Computed properties of AgCu4NiSn2 (Pmm2)

The starting structure is that of Cu3Sn (Pmmn), with 1/6 of the Cu replaced by Ni and 1/6 of the Cu replaced by Ag in one ordered arrangement.

Structure relaxed by r2SCAN in the program VASP. Relaxed separately: PBEsol (VASP) and the machine-learned potential MACE-MPA-0.

Computing times, on virtual CPUs of a shared Intel Xeon server
Method | k-points | One run
r2SCAN (VASP) | 8×7×8 | not given
r2SCAN (GPAW) | 8×7×8 | 4.2 min on 8 CPUs
PBEsol (VASP) | 8×7×8 | not given
MS1 (VASP) | 8×7×8 | not given
MACE-MPA-0 | n/a | under 1 s on 1 CPU
One run is the wall time to compute the 8-atom cell from scratch, at fixed geometry with those k-points, plus any analysis of its bands, orbitals and charges, which differs between methods.

The properties listed below are for a state with no moment on Ni. The density of states is a broadened average over interpolated bands, and can be 20% or more from the value at the Fermi level itself.

Property | Method and value
Formation energy (eV/atom) | r2SCAN gives 0.043, PBEsol gives −0.025, MACE-MPA-0 gives 0.008
Volume per atom (Å³) | r2SCAN gives 14.61, PBEsol gives 14.33, MACE-MPA-0 gives 14.99
Bulk modulus (GPa) | MACE-MPA-0 gives 100
Density of states at E_F (states/eV per atom) | r2SCAN gives 0.35, PBEsol gives 0.36

It has no band gap in r2SCAN.

At 0 K, MACE-MPA-0 finds a vibration that is very soft or unstable. In r2SCAN it is unstable against its elements.

data_AgCu4NiSn2
_symmetry_space_group_name_H-M 'Pmm2'
_symmetry_Int_Tables_number 25
_cell_length_a 4.343
_cell_length_b 5.604
_cell_length_c 4.804
_cell_angle_alpha 90
_cell_angle_beta 90
_cell_angle_gamma 90
loop_
_atom_site_label
_atom_site_fract_x
_atom_site_fract_y
_atom_site_fract_z
Ni1 0.5 0 0.3382
Cu1 0 0.231 0.1563
Cu2 0.5 0.2261 0.8509
Ag1 0 0.5 0.6933
Sn1 0.5 0.5 0.3064
Sn2 0 0 0.6477